Relaxed structures from a DFT study of interstitial Ag in BN (P63/mmc)

They can include metastable forms and reference structures, such as a clean host or a free molecule. Learned potentials proposed many of the starting structures, and made any amorphous part.

A periodic cell (AgB48N48, charge +1), relaxed in r2SCAN+rVV10:
97
Lattice="3.7508 -6.4965 6.5286 -7.5016 0 6.5286 -5.001 -8.662 0" pbc="T T T"
B -2.492 -7.211 1.744
N -2.496 -5.77 1.713
B -3.742 -5.046 1.737
B -1.247 -5.046 1.694
N -3.745 -3.604 1.734
N -4.995 -5.769 1.784
N -1.247 -3.602 1.808
B -3.721 -9.377 1.93
N -3.744 -7.933 1.894
B -4.987 -7.194 1.94
B -2.502 -2.889 1.86
B 0.007 -2.898 1.858
N -6.251 -7.928 2.048
N -2.512 -1.444 2.013
N 0.012 -1.444 2.046
B -1.267 -0.728 2.175
N 0.008 -7.213 4.727
N 1.251 -5.039 4.686
B -3.747 -12.26 4.842
B 0.001 -5.767 4.767
B -6.239 -3.609 4.807
B -4.988 -1.44 4.811
N -2.494 -11.544 4.854
B -2.493 -10.1 4.921
N -8.749 -9.376 4.933
N -1.242 -9.378 4.873
B -8.75 -7.932 4.915
B -1.244 -7.935 4.858
N -2.489 -7.213 4.941
B -7.496 -5.767 4.912
B -2.493 -5.769 4.94
N -6.245 -5.046 4.909
N -1.239 -5.049 4.902
B -3.744 -3.604 4.945
N -4.994 -2.88 4.86
N -4.993 -11.544 4.956
B -7.5 -10.102 4.99
B -4.993 -10.101 5
N -6.247 -9.377 5.005
N -3.742 -9.378 4.985
B -6.247 -7.93 5.006
B -3.741 -7.933 4.986
N -7.5 -7.21 4.97
N -4.994 -7.212 4.999
B -4.993 -5.768 4.964
N -3.743 -5.046 4.96
B -1.244 -3.606 4.956
N -2.493 -2.882 4.986
Ag 2.97 -6.988 6.548
B -4.996 -7.212 8.048
N -6.247 -12.267 8.135
B -7.498 -11.542 8.116
N -7.498 -10.099 8.116
N -4.995 -10.102 8.093
N -2.492 -10.104 8.147
B -6.246 -9.378 8.086
B -3.743 -9.381 8.091
N -6.248 -7.933 8.068
N -3.742 -7.936 8.062
B -7.499 -7.21 8.113
B -2.492 -7.21 8.102
N -7.501 -5.765 8.135
N -4.999 -5.766 8.066
N -2.495 -5.767 8.098
B -6.25 -5.046 8.124
B -3.747 -5.044 8.079
N -3.75 -3.6 8.114
N -3.747 -12.268 8.248
B -4.998 -11.544 8.152
B -2.496 -11.543 8.236
B -8.744 -9.375 8.185
B -1.244 -9.379 8.197
N -8.75 -7.932 8.18
N -1.243 -7.934 8.19
B -1.245 -5.047 8.168
N -6.252 -3.6 8.22
B -4.997 -2.882 8.201
N -9.996 -10.099 8.277
N 0.005 -5.769 8.307
B -3.758 -13.698 8.388
B -0.007 -7.213 8.352
N -4.997 -7.213 10.946
B -3.72 -7.958 11.022
B -5.005 -5.737 11.037
N -8.743 -13.701 11.141
B -6.266 -7.947 11.117
B -7.485 -14.424 11.19
B -4.993 -10.107 11.249
N -6.244 -9.38 11.226
N -3.738 -9.387 11.175
N -2.484 -7.213 11.15
N -6.249 -13.707 11.35
B -8.746 -12.257 11.297
N -7.496 -11.542 11.347
B -7.497 -10.1 11.336
B -6.246 -12.262 11.36
N -4.995 -11.542 11.371

A periodic cell (AgB48N48, charge -1), relaxed in r2SCAN+rVV10:
97
Lattice="3.7508 -6.4965 6.5286 -7.5016 0 6.5286 -5.001 -8.662 0" pbc="T T T"
B -1.249 -5.043 1.734
N -3.746 -3.606 1.716
B -2.508 -7.218 1.846
N -2.501 -5.772 1.78
B -3.75 -5.046 1.789
N -1.243 -3.605 1.849
B -2.497 -2.877 1.824
N -5 -5.764 1.881
N -2.508 -1.447 1.9
B -1.22 -0.727 1.94
B 0.011 -2.885 1.991
B -3.749 -9.397 2.076
N -3.745 -7.929 2.094
B -5.006 -7.198 2.089
N -6.261 -7.908 2.165
N -4.975 -10.146 2.337
N -0.001 -7.216 4.714
N 1.254 -5.053 4.724
B -5.002 -1.428 4.668
N -8.754 -9.375 4.841
B -8.751 -7.931 4.838
B 0.005 -5.774 4.793
B -6.26 -3.596 4.762
N -5.003 -2.873 4.795
B -3.745 -12.28 4.889
N -2.493 -11.555 4.872
N -1.244 -9.383 4.885
B -1.241 -7.937 4.878
B -7.503 -5.764 4.903
N -1.244 -5.054 4.933
N -6.252 -5.041 4.906
B -3.756 -3.596 4.916
N -4.993 -11.558 5.033
B -7.504 -10.097 4.96
B -4.998 -10.107 5.026
B -2.493 -10.109 4.957
B -6.254 -7.936 5.021
B -3.744 -7.938 5.038
N -7.506 -7.208 4.974
N -4.998 -7.212 5.039
N -2.491 -7.215 4.988
B -5.003 -5.767 4.979
B -2.498 -5.77 4.965
N -3.75 -5.043 4.963
B -1.246 -3.609 4.988
N -2.499 -2.882 4.971
N -6.253 -9.381 5.053
N -3.741 -9.384 5.051
Ag 3.495 -6.889 6.513
B -6.254 -9.376 8.05
N -6.262 -7.935 8.009
N -3.745 -7.934 7.994
B -5.002 -7.211 8.029
B -2.491 -7.215 8.028
N -5.004 -5.762 8.007
N -2.492 -5.767 8.013
B -3.75 -5.045 8.028
N -6.247 -12.266 8.102
B -7.501 -11.543 8.09
B -4.995 -11.543 8.143
N -7.507 -10.099 8.101
N -5.001 -10.1 8.076
N -2.495 -10.102 8.127
B -3.747 -9.376 8.064
B -1.242 -9.379 8.147
N -1.238 -7.937 8.088
B -7.51 -7.213 8.107
B -1.235 -5.052 8.101
B -6.251 -5.041 8.133
N -3.753 -3.599 8.084
B -8.759 -9.38 8.218
N -8.762 -7.936 8.214
B 0.016 -7.22 8.245
N -7.504 -5.768 8.153
N 0.015 -5.77 8.226
B -5.001 -2.882 8.246
N -3.748 -12.263 8.276
B -2.496 -11.541 8.27
N -6.25 -3.605 8.292
B -3.739 -13.708 8.404
N -10 -10.104 8.372
N -5.048 -7.219 10.677
N -2.471 -7.203 10.916
B -7.481 -14.421 10.987
N -8.744 -13.699 10.974
B -6.254 -7.928 11.022
B -5.008 -5.79 11.033
N -3.751 -9.39 11.115
B -3.776 -7.92 11.065
N -6.243 -13.704 11.211
B -8.75 -12.276 11.225
B -4.997 -10.097 11.206
N -6.252 -9.374 11.175
B -6.249 -12.263 11.283
N -7.501 -11.545 11.284
N -5.001 -11.54 11.338
B -7.493 -10.098 11.308

A periodic cell (AgB48N48, net moment 1 μB), relaxed in r2SCAN+rVV10:
97
Lattice="3.7508 -6.4965 6.5286 -7.5016 0 6.5286 -5.001 -8.662 0" pbc="T T T"
N -2.497 -5.772 1.736
B -1.246 -5.044 1.708
N -3.743 -3.605 1.745
B -2.502 -7.216 1.775
N -4.997 -5.768 1.834
B -3.745 -5.049 1.763
N -1.244 -3.603 1.841
B -2.499 -2.883 1.884
B 0.012 -2.889 1.922
B -3.735 -9.386 2.002
N -3.748 -7.934 1.972
B -4.999 -7.198 2.027
N -2.515 -1.448 2.049
B -1.253 -0.718 2.128
N -4.976 -10.124 2.185
N -6.259 -7.905 2.2
N 0.009 -7.215 4.677
B 0.005 -5.769 4.742
N 1.251 -5.042 4.655
B -3.743 -12.27 4.845
B -1.239 -7.933 4.844
B -6.245 -3.602 4.792
N -4.995 -2.878 4.847
B -4.995 -1.435 4.782
N -2.491 -11.547 4.852
B -2.491 -10.103 4.931
N -8.752 -9.376 4.939
N -1.241 -9.377 4.862
B -8.751 -7.933 4.924
B -7.499 -5.765 4.926
B -2.49 -5.77 4.948
N -1.238 -5.051 4.906
N -6.247 -5.042 4.918
B -3.746 -3.603 4.948
N -4.989 -11.552 4.995
B -7.499 -10.1 5.012
B -4.993 -10.105 5.035
N -3.74 -9.38 5.022
B -6.249 -7.932 5.039
B -3.741 -7.934 5.016
N -7.504 -7.207 5.009
N -4.994 -7.21 5.034
N -2.488 -7.214 4.954
B -4.996 -5.766 4.982
N -3.742 -5.047 4.968
B -1.242 -3.607 4.977
N -2.494 -2.883 5.004
N -6.246 -9.379 5.061
Ag 2.983 -6.956 6.513
N -6.252 -7.935 8.024
N -3.739 -7.936 8.013
B -4.995 -7.213 8.017
N -4.999 -5.765 8.018
N -6.246 -12.266 8.137
B -7.499 -11.544 8.107
N -7.504 -10.1 8.104
N -4.996 -10.1 8.08
N -2.49 -10.104 8.138
B -6.251 -9.379 8.06
B -3.741 -9.381 8.069
B -7.503 -7.213 8.094
B -2.487 -7.214 8.071
N -7.502 -5.768 8.127
N -2.492 -5.769 8.067
B -6.249 -5.044 8.112
B -3.746 -5.044 8.05
N -3.752 -3.6 8.097
B -4.995 -11.543 8.162
B -8.753 -9.378 8.188
B -1.24 -9.379 8.189
N -8.756 -7.934 8.181
N -1.236 -7.934 8.171
B -1.241 -5.049 8.167
N -6.251 -3.604 8.239
B -5.001 -2.881 8.21
N -3.748 -12.264 8.29
B -2.496 -11.543 8.264
N -10.001 -10.1 8.308
N 0.007 -5.768 8.331
B 0.005 -7.215 8.363
B -3.751 -13.699 8.463
N -5.008 -7.22 10.742
B -6.253 -7.938 11.025
B -3.738 -7.947 10.977
B -5.003 -5.761 11.009
B -7.484 -14.423 11.132
N -8.738 -13.699 11.062
N -3.74 -9.387 11.13
N -2.481 -7.211 11.075
B -4.994 -10.101 11.215
N -6.245 -9.377 11.167
N -6.247 -13.706 11.328
B -8.745 -12.265 11.261
B -6.247 -12.261 11.343
N -7.496 -11.541 11.321
B -7.494 -10.096 11.307
N -4.996 -11.538 11.367

A periodic cell (AgB48N48, charge +1), relaxed in r2SCAN+rVV10 with forces of up to 0.12 eV/Å left:
97
Lattice="3.7508 -6.4965 6.5286 -7.5016 0 6.5286 -5.001 -8.662 0" pbc="T T T"
B -1.243 -0.724 1.546
B -3.739 -9.385 1.569
N -6.244 -7.94 1.57
N -3.741 -7.941 1.575
B -4.992 -7.217 1.577
B -2.489 -7.221 1.625
N -4.992 -5.774 1.626
N -2.489 -5.779 1.611
B -3.738 -5.054 1.616
B -1.24 -5.057 1.624
N -3.742 -3.61 1.627
N -1.239 -3.615 1.577
B -2.49 -2.892 1.583
B 0.011 -2.894 1.569
N -2.493 -1.447 1.572
N 0.01 -1.447 1.551
B -5.009 -10.127 4.445
N -6.271 -9.372 4.508
N -3.753 -9.375 4.541
N -5.008 -11.554 4.605
B -6.278 -7.908 4.596
B -3.748 -7.914 4.61
N -5.012 -7.199 4.636
B -7.529 -10.102 4.692
B -2.5 -10.102 4.745
B -1.264 -3.606 4.729
B -3.757 -12.271 4.768
N -2.512 -11.539 4.816
N -8.76 -9.374 4.832
N -7.513 -7.205 4.788
N -2.512 -7.208 4.779
B -5.012 -5.755 4.803
B -2.511 -5.761 4.824
N -3.761 -5.042 4.839
N -1.262 -5.041 4.84
N -2.51 -2.877 4.758
N -1.266 -9.375 4.888
B -8.765 -7.93 4.858
B -1.261 -7.93 4.878
B -7.513 -5.761 4.908
B -0.013 -5.765 4.901
N -6.26 -5.044 4.909
N 1.238 -5.043 4.898
B -3.762 -3.598 4.856
N -5.008 -2.877 4.934
B -5.011 -1.434 4.928
N -0.016 -7.208 4.96
B -6.259 -3.599 4.974
Ag -5.118 -9.225 6.552
N -6.238 -3.615 8.143
B -3.741 -13.716 8.173
N -9.991 -10.11 8.158
N -1.24 -7.941 8.245
B 0.01 -7.219 8.161
N -7.49 -5.781 8.232
N 0.009 -5.774 8.182
B -6.242 -5.054 8.236
N -3.738 -3.614 8.245
B -4.988 -2.892 8.178
N -6.241 -12.272 8.343
N -3.741 -12.271 8.286
B -7.496 -11.555 8.346
B -2.485 -11.555 8.274
B -8.75 -9.386 8.278
B -1.233 -9.384 8.255
N -8.74 -7.943 8.254
B -7.499 -7.215 8.348
B -2.481 -7.217 8.343
N -4.991 -5.776 8.338
N -2.489 -5.778 8.284
B -3.738 -5.055 8.285
B -1.239 -5.055 8.257
B -4.988 -11.573 8.432
N -7.502 -10.11 8.433
N -2.483 -10.111 8.38
N -6.246 -7.935 8.535
N -3.733 -7.938 8.513
B -4.988 -7.202 8.495
N -4.989 -10.119 8.636
B -6.272 -9.39 8.616
B -3.708 -9.389 8.569
B -7.511 -14.425 11.508
N -8.763 -13.704 11.5
N -6.258 -13.705 11.485
B -8.763 -12.263 11.462
B -6.263 -12.261 11.517
N -7.515 -11.539 11.513
N -5.01 -11.541 11.528
B -7.515 -10.096 11.509
B -6.265 -7.928 11.541
B -3.758 -7.928 11.55
N -5.012 -7.207 11.545
N -2.507 -7.207 11.519
B -5.012 -5.763 11.498
B -5.012 -10.097 11.563
N -6.265 -9.373 11.555
N -3.759 -9.375 11.553

A periodic cell (AgB48N48, charge +1), relaxed in r2SCAN+rVV10 with forces of up to 0.10 eV/Å left:
97
Lattice="3.7508 -6.4965 6.5286 -7.5016 0 6.5286 -5.001 -8.662 0" pbc="T T T"
N -2.498 -5.775 1.737
B -1.247 -5.053 1.682
B -3.745 -5.049 1.75
N -3.747 -3.61 1.685
N -1.246 -3.608 1.741
B -2.489 -7.213 1.807
N -5 -5.767 1.834
B -2.499 -2.893 1.755
B 0.005 -2.9 1.809
N -2.505 -1.447 1.844
B -3.724 -9.395 1.992
N -6.26 -7.933 2.019
N -3.743 -7.936 1.991
B -4.997 -7.19 2.01
N 0.003 -1.453 2.011
B -1.274 -0.736 2.034
N 1.245 -5.047 4.698
B -4.988 -1.448 4.738
B -3.751 -12.266 4.832
N -2.498 -11.549 4.839
B -8.749 -7.939 4.846
N 0.002 -7.216 4.801
B -0.006 -5.773 4.804
B -6.248 -3.611 4.803
N -5.001 -2.884 4.822
N -4.997 -11.551 4.944
B -7.501 -10.107 4.947
B -2.498 -10.105 4.928
N -8.752 -9.382 4.859
N -1.248 -9.382 4.905
B -1.25 -7.938 4.903
N -7.505 -7.216 4.943
B -7.504 -5.772 4.903
B -2.5 -5.773 4.95
N -1.248 -5.052 4.911
N -6.254 -5.048 4.911
B -3.75 -3.609 4.915
B -1.249 -3.609 4.941
N -2.5 -2.887 4.948
B -4.999 -10.107 4.991
N -6.251 -9.383 4.993
N -3.748 -9.384 4.988
B -6.253 -7.938 4.991
B -3.749 -7.938 4.997
N -5.001 -7.215 4.997
N -2.497 -7.217 4.965
B -5.002 -5.77 4.962
N -3.751 -5.051 4.954
Ag 3.578 -6.562 6.527
N -6.249 -12.269 8.114
B -7.5 -11.546 8.111
B -5.001 -11.545 8.144
N -7.503 -10.102 8.133
N -4.999 -10.103 8.099
N -2.496 -10.106 8.143
B -6.251 -9.382 8.097
B -3.747 -9.384 8.09
N -6.252 -7.938 8.079
N -3.747 -7.939 8.056
N -1.243 -7.939 8.125
B -7.501 -7.217 8.135
B -5 -7.217 8.05
B -2.494 -7.218 8.069
N -7.502 -5.772 8.139
N -5 -5.771 8.062
N -2.495 -5.773 8.067
B -6.251 -5.052 8.118
B -3.747 -5.049 8.063
B -1.247 -5.048 8.122
N -3.751 -3.605 8.107
N -3.75 -12.269 8.242
B -8.746 -9.381 8.226
B -1.246 -9.383 8.157
N -8.752 -7.938 8.227
B -0.001 -7.216 8.239
N 0.004 -5.772 8.223
N -6.251 -3.607 8.209
B -4.997 -2.889 8.21
B -3.762 -13.703 8.345
B -2.501 -11.543 8.25
N -9.997 -10.107 8.328
B -3.746 -7.965 11.03
N -5.009 -7.22 11.018
B -5.024 -5.754 11.03
B -7.478 -14.424 11.071
N -8.749 -13.703 11.058
N -2.489 -7.221 11.065
N -3.75 -9.388 11.206
B -6.265 -7.945 11.212
N -6.247 -13.711 11.255
B -8.751 -12.257 11.251
B -6.25 -12.265 11.32
N -7.501 -11.547 11.323
B -5.004 -10.107 11.293
N -6.251 -9.381 11.298
N -5.002 -11.545 11.374
B -7.503 -10.103 11.365

A periodic cell (AgB48N48, net moment 1 μB), relaxed in r2SCAN+rVV10 with forces of up to 0.10 eV/Å left:
97
Lattice="3.7508 -6.4965 6.5286 -7.5016 0 6.5286 -5.001 -8.662 0" pbc="T T T"
N -6.221 -7.913 1.538
B -4.972 -7.188 1.613
N -4.97 -5.744 1.581
B -1.219 -0.691 1.647
B -3.718 -9.355 1.697
N -3.723 -7.911 1.706
B -2.469 -7.192 1.747
B -3.722 -5.025 1.705
N -3.725 -3.579 1.693
B -2.472 -2.855 1.73
N -2.473 -1.41 1.659
N 0.031 -1.415 1.713
N -2.472 -5.748 1.791
B -1.216 -5.026 1.794
N -1.22 -3.578 1.789
B 0.035 -2.859 1.754
N -4.998 -11.527 4.736
B -3.745 -12.252 4.775
N -2.489 -11.53 4.811
B -7.504 -10.083 4.836
B -5.001 -10.082 4.764
B -2.494 -10.087 4.819
N -6.255 -9.357 4.804
N -3.745 -9.363 4.768
B -3.751 -7.92 4.828
N -2.498 -7.201 4.83
B -2.499 -5.756 4.827
B 0.005 -5.758 4.809
N -1.248 -5.036 4.78
N 1.258 -5.037 4.798
B -1.249 -3.589 4.767
N -2.504 -2.865 4.791
N -8.753 -9.361 4.939
N -1.242 -9.367 4.908
B -6.254 -7.919 4.95
B -1.246 -7.923 4.868
N -5.003 -7.197 4.916
N 0.006 -7.203 4.88
N -3.752 -5.034 4.892
B -3.752 -3.59 4.888
B -5.001 -5.755 5.002
N -5.001 -2.868 4.987
B -5.002 -1.423 4.977
B -0.003 -10.083 5.098
B -8.752 -7.927 5.103
N -10.002 -7.204 5.193
N -7.498 -7.205 5.159
N -6.242 -5.035 5.205
B -6.242 -3.587 5.159
N -7.494 -2.863 5.241
B -7.487 -5.767 5.334
N -8.751 -5.037 5.588
N -6.246 -12.254 7.639
N -4.967 -10.038 7.631
N -3.686 -12.257 7.658
B -4.967 -11.517 7.694
B -3.716 -9.345 7.843
B -1.223 -5.024 7.836
B -3.707 -13.688 7.868
B -7.477 -11.523 7.859
B -2.458 -11.526 7.889
N -7.467 -10.075 7.947
N -2.468 -10.078 7.938
B -6.216 -9.343 7.872
N 0.035 -5.742 7.917
N -3.716 -7.91 8.006
B -2.466 -7.189 8.037
N -2.464 -5.746 7.995
N -3.718 -3.58 8.043
B -8.713 -9.357 8.131
B -1.222 -9.356 8.101
N -6.216 -7.914 8.091
N -1.217 -7.911 8.08
B -4.964 -7.19 8.096
B 0.032 -7.181 8.075
B -3.713 -5.024 8.075
N -9.967 -10.076 8.183
N -8.717 -7.915 8.236
B -7.463 -7.195 8.228
N -4.96 -5.748 8.184
B -4.964 -2.858 8.168
N -7.463 -5.751 8.312
B -6.211 -5.027 8.261
N -6.214 -3.582 8.259
Ag -4.986 -11.473 9.848
B -4.995 -5.757 11.422
N -8.746 -13.693 11.483
B -8.747 -12.249 11.492
B -6.25 -7.923 11.541
N -4.999 -7.202 11.512
N -2.501 -7.199 11.541
B -7.501 -14.417 11.571
B -3.751 -7.922 11.6
N -7.504 -11.529 11.692
N -6.256 -9.36 11.728
B -6.263 -12.26 11.858
B -5.001 -10.07 11.886

A periodic cell (AgB48N48, net moment 1 μB), relaxed in r2SCAN+rVV10 with forces of up to 0.12 eV/Å left:
97
Lattice="3.7508 -6.4965 6.5286 -7.5016 0 6.5286 -5.001 -8.662 0" pbc="T T T"
N -3.773 -7.957 1.086
N -0.015 -1.489 1.347
B -5.011 -7.252 1.375
N -2.503 -5.816 1.434
N -6.255 -7.98 1.501
B -1.253 -5.093 1.518
B -0.005 -2.928 1.467
B -1.255 -0.764 1.493
N -5.003 -5.818 1.555
B -3.752 -5.096 1.567
N -1.253 -3.651 1.57
B -2.503 -2.93 1.642
N -2.501 -1.485 1.642
N -3.751 -3.658 1.702
Ag -2.932 -8.807 3.284
N -8.737 -9.381 4.787
B -8.743 -7.935 4.795
B -6.242 -3.608 4.837
N -4.991 -2.886 4.81
B -4.992 -1.439 4.778
B -7.488 -10.101 4.899
N -7.49 -7.216 4.859
B -7.497 -5.771 4.86
N -6.245 -5.052 4.888
B -3.744 -3.611 4.898
N -2.494 -2.885 4.92
N -6.242 -9.38 5.048
B -6.246 -7.935 5.017
B -4.997 -5.772 5.013
B 0.004 -5.768 5.044
N -3.742 -5.055 5.009
N 1.252 -5.045 4.958
B -1.245 -3.604 5.008
B -3.747 -12.266 5.056
N -4.998 -11.545 5.099
N -2.497 -11.543 5.119
B 0.006 -10.097 5.098
N 0.011 -7.212 5.125
N -1.247 -5.049 5.056
B -5.005 -10.107 5.239
N -5.003 -7.209 5.154
B -2.494 -5.77 5.151
B -2.503 -10.108 5.317
N -1.231 -9.38 5.345
B -3.759 -7.934 5.332
B -1.226 -7.927 5.324
N -2.487 -7.202 5.381
N -3.776 -9.396 5.534
N -9.995 -10.169 7.662
B -11.267 -9.429 7.741
B -8.741 -9.437 7.793
N -8.746 -7.979 7.771
B -10.007 -7.244 7.754
B -5 -2.935 7.913
N -7.506 -10.146 8.029
B -7.506 -7.261 8.006
N -6.254 -3.648 8.012
B -7.508 -11.59 8.116
N -7.507 -5.818 8.066
B -6.257 -5.091 8.111
N -3.757 -3.65 8.079
B -3.753 -13.757 8.172
N -6.262 -12.312 8.225
N -3.755 -12.314 8.231
B -2.501 -11.596 8.227
B -6.258 -9.426 8.176
N -6.264 -7.982 8.165
B -5.012 -7.259 8.25
B -0.002 -7.262 8.245
N -5.011 -5.814 8.204
N -0.003 -5.817 8.235
B -3.759 -5.091 8.202
B -5.009 -11.592 8.259
N -2.504 -10.155 8.321
N -5.013 -10.149 8.297
B -3.757 -9.427 8.319
B -1.252 -9.431 8.296
N -3.761 -7.98 8.331
N -1.254 -7.985 8.311
B -2.507 -7.259 8.316
N -2.51 -5.814 8.276
B -1.256 -5.095 8.252
B -7.5 -14.427 11.307
N -6.245 -13.705 11.301
B -3.746 -7.934 11.341
N -2.495 -7.211 11.289
N -8.751 -13.699 11.351
B -6.251 -12.262 11.375
N -4.997 -11.542 11.382
B -4.996 -10.098 11.414
N -3.743 -9.38 11.362
N -4.998 -7.209 11.392
B -4.999 -5.763 11.402
B -8.752 -12.259 11.484
N -7.5 -11.536 11.479
N -6.246 -9.377 11.519
B -6.243 -7.933 11.52

A periodic cell (AgB48N48, charge -1), relaxed in r2SCAN+rVV10:
97
Lattice="3.7508 -6.4965 6.5286 -7.5016 0 6.5286 -5.001 -8.662 0" pbc="T T T"
N -6.217 -7.951 1.518
N -2.463 -1.447 1.522
B -1.212 -0.73 1.534
B -3.71 -9.388 1.621
N -3.708 -7.951 1.594
B -4.964 -7.214 1.576
B -2.453 -7.214 1.613
N -4.976 -5.792 1.636
B -1.215 -5.073 1.632
N -3.711 -3.6 1.629
N -1.207 -3.62 1.608
B -2.473 -2.9 1.577
B 0.037 -2.901 1.648
N 0.043 -1.456 1.586
N -2.442 -5.793 1.665
B -3.715 -5.057 2.076
N -3.739 -5.032 3.739
B -4.937 -5.719 4.494
B -2.555 -5.714 4.526
B -3.742 -3.652 4.503
B -3.742 -7.924 4.645
N -4.983 -7.197 4.583
N -2.502 -7.195 4.617
N -6.241 -5.018 4.603
N -1.246 -5.018 4.626
N -5.001 -2.87 4.611
N -2.483 -2.869 4.585
B -7.492 -10.097 4.728
B -6.229 -7.909 4.724
B -6.252 -3.58 4.665
B -1.235 -3.58 4.653
N -4.987 -11.523 4.807
B -4.991 -10.081 4.792
N -8.74 -9.367 4.819
N -6.24 -9.36 4.763
N -3.74 -9.365 4.798
B -1.261 -7.903 4.798
N -7.485 -7.192 4.807
B -7.475 -5.744 4.781
B -0.015 -5.74 4.812
B -4.988 -1.44 4.799
B -3.745 -12.244 4.914
B -2.494 -10.08 4.903
N -1.247 -9.352 4.906
B -8.733 -7.921 4.886
N -0.002 -7.187 4.86
N 1.248 -5.026 4.932
N -2.491 -11.525 4.979
Ag -3.751 -5.019 6.383
B -3.713 -13.723 8.099
N -3.72 -12.282 8.096
B -2.451 -11.568 8.122
N -2.46 -10.113 8.147
B -1.196 -9.394 8.138
N -8.7 -7.957 8.122
B 0.039 -7.226 8.125
B -4.96 -11.562 8.19
N -9.958 -10.119 8.238
N -4.958 -10.117 8.193
B -8.707 -9.393 8.206
B -6.205 -9.397 8.222
B -3.701 -9.396 8.201
N -6.202 -7.952 8.245
N -1.216 -7.937 8.154
B -7.455 -7.23 8.183
N -7.445 -5.788 8.186
N 0.033 -5.781 8.177
N -6.212 -12.282 8.33
N -7.457 -10.12 8.261
N -3.707 -7.949 8.316
B -2.451 -7.232 8.343
N -6.207 -3.62 8.319
B -7.456 -11.554 8.402
B -4.958 -7.236 8.379
B -6.214 -5.066 8.36
B -1.201 -5.064 8.359
B -4.964 -2.89 8.389
N -4.965 -5.792 8.56
N -2.448 -5.79 8.55
N -3.709 -3.609 8.585
B -3.706 -5.065 8.667
N -4.984 -11.524 11.432
B -4.995 -10.079 11.433
N -3.749 -9.356 11.368
B -7.486 -14.42 11.532
N -6.235 -13.694 11.509
B -6.235 -12.246 11.517
N -7.489 -11.522 11.537
B -7.499 -10.077 11.501
N -6.247 -9.355 11.473
B -6.255 -7.91 11.463
B -3.745 -7.918 11.453
N -4.998 -7.193 11.498
N -2.488 -7.204 11.465
B -5.002 -5.749 11.522
N -8.742 -13.694 11.557
B -8.739 -12.245 11.559

A periodic cell (AgB48N48, charge -1), relaxed in r2SCAN+rVV10 with forces of up to 0.18 eV/Å left:
97
Lattice="3.7508 -6.4965 6.5286 -7.5016 0 6.5286 -5.001 -8.662 0" pbc="T T T"
B -1.212 -0.74 1.386
B -4.992 -7.239 1.541
N -3.725 -3.618 1.539
B -2.476 -2.884 1.504
N -4.98 -5.791 1.559
B -3.73 -5.063 1.629
N -1.227 -3.613 1.644
B 0.031 -2.902 1.645
N 0.032 -1.462 1.584
B -3.723 -9.404 1.675
N -3.735 -7.959 1.688
B -2.484 -7.232 1.748
N -2.478 -5.786 1.728
B -1.224 -5.058 1.736
B -3.763 -12.304 4.812
N -5.02 -11.566 4.839
N -2.51 -11.567 4.777
B -2.515 -10.127 4.791
N -3.77 -9.402 4.842
N -1.266 -9.408 4.78
B -1.254 -7.955 4.824
N -2.52 -7.235 4.836
B -2.509 -5.781 4.848
N -3.78 -5.066 4.835
B -5.018 -10.13 4.896
B -3.765 -7.957 4.872
N -0.017 -7.252 4.875
B -5.021 -5.791 4.931
N -1.28 -5.063 4.891
N 1.248 -5.064 4.858
B -6.277 -3.627 4.938
B -3.774 -3.625 4.893
B -1.273 -3.639 4.86
N -2.528 -2.895 4.891
N -6.271 -9.402 5.048
N -5.024 -7.237 4.967
N -6.276 -5.073 4.987
N -5.025 -2.902 4.954
B -7.518 -10.133 5.081
B -6.262 -7.959 5.133
B -7.519 -5.787 5.15
B -5.031 -1.467 5.102
N -8.774 -9.411 5.282
N -10.036 -7.228 5.31
N -7.507 -7.231 5.342
B -0.008 -5.792 5.3
B -8.774 -7.952 5.395
N 0.026 -5.789 6.991
B 0.03 -7.172 7.722
B -3.783 -13.764 7.761
N -3.731 -12.284 7.85
N -1.226 -7.947 7.813
N 1.286 -7.949 7.834
B -1.153 -5.104 7.781
N -2.474 -14.461 7.875
N -6.208 -12.284 7.884
B -4.969 -11.553 7.913
B -2.479 -7.234 7.886
N -2.464 -5.798 7.866
B -2.487 -11.571 7.992
N -2.471 -10.117 8.03
B -1.221 -9.383 7.973
B -7.449 -11.58 8.072
N -4.972 -10.114 8.088
B -3.72 -9.396 8.064
N -3.724 -7.954 8.067
B -3.699 -5.077 8.051
N -3.711 -3.63 8.116
N -9.969 -10.125 8.244
N -7.464 -10.131 8.209
B -6.218 -9.398 8.198
B -4.968 -7.231 8.173
N -4.962 -5.789 8.165
B -6.216 -5.07 8.239
N -6.218 -3.626 8.207
B -4.962 -2.91 8.199
B -8.715 -9.406 8.268
N -8.727 -7.957 8.303
N -6.22 -7.953 8.265
B -7.472 -7.228 8.309
N -7.474 -5.785 8.284
Ag -4.956 -14.523 9.629
N -6.265 -9.413 11.347
N -8.755 -13.732 11.408
B -8.766 -12.29 11.386
N -7.512 -11.572 11.449
B -7.517 -10.127 11.36
B -5.023 -10.127 11.445
N -3.771 -9.402 11.434
B -6.283 -7.957 11.359
B -3.778 -7.954 11.438
N -5.019 -7.236 11.375
B -5.024 -5.783 11.373
B -7.528 -14.451 11.611
B -6.275 -12.283 11.642
N -5.019 -11.57 11.602
N -2.52 -7.235 11.567
